Computed properties of RuCo4AlSi4 (Amm2)

This crystal was derived from RuCo4Al5 (Cmmm; itself made from CoAl by substitution) by replacing 80% of the Al by Si in an ordered pattern.

How was it computed?
The geometry is from PBEsol (VASP, 450 eV cutoff) under symmetry constraints. Single-point runs followed with r2SCAN (VASP). Values from the machine-learned potential PET-OMat-S follow a separate relaxation.

Computing times, on virtual CPUs of a shared Intel Xeon server
Method | k-points | One run
PBEsol (VASP) | 10×7×7 | not given
r2SCAN (VASP) | 10×7×7 | not given
PET-OMat-S | n/a | under 1 s on 1 CPU
PBEsol+DMFT (w2dynamics) | 12×10×10 | 15 min on 16 CPUs
One run is the wall time to compute the 10-atom cell from scratch, at fixed geometry with those k-points, plus any analysis of its bands, orbitals and charges, which differs between methods. DMFT's k-points and times are for primitive cells, which can have fewer atoms, and one run covers its bands and all the iterations of its loop.

The density of states is a broadened average over interpolated bands, and can be 20% or more from the value at the Fermi level itself. The spins were started parallel, and another order may lie lower.

Where are the atoms?
The crystal is orthorhombic (Amm2). Its primitive cell in extended XYZ format, in Å:
10
Lattice="0 0 -2.8416 0.7748 -3.8698 0 -9.2574 -3.866 0" pbc="T T T"
Al -5.001 -5.026 0
Si -7.209 -3.456 0
Si 0.374 -1.938 0
Si -1.243 -4.274 0
Si -3.49 -2.711 0
Co -6.999 -5.426 -1.421
Co -1.579 -2.329 -1.421
Co -3.015 -4.629 -1.421
Co -5.361 -3.086 -1.421
Ru 0.756 -3.874 -1.421

What does the calculation predict?
Property | PBEsol | PET-OMat-S | r2SCAN
Formation energy (eV/atom) | −0.591 | −0.490 | n/a
Spin moment per atom (μB) | 0.20 | n/a | 0.31
Volume per atom (Å³) | 11.03 | 11.38 | n/a
Bulk modulus (GPa) | n/a | 200 | n/a
Density of states within 0.4 eV of E_F (states/eV per atom) | 0.55 | n/a | 0.23

It has no band gap in PBEsol, and the states at the Fermi level are mainly Co d. Dynamical mean-field theory (PBEsol+DMFT in w2dynamics; U = 7.3 eV and J = 0.88 eV on Co d; U = 4.7 eV and J = 0.62 eV on Ru d) describes the paramagnet at 600 K. Such results depend on U and J. The paramagnet is a Fermi liquid. It has a mass enhancement of 1.5 and no large unscreened d moment.

What is known of its stability?
At 0 K, PET-OMat-S finds no imaginary vibration in a supercell of 80 atoms. Its PBEsol energy of mixing from RuCo4Al5 and RuCo4Si5 in the Cmmm structure is −33 meV/atom.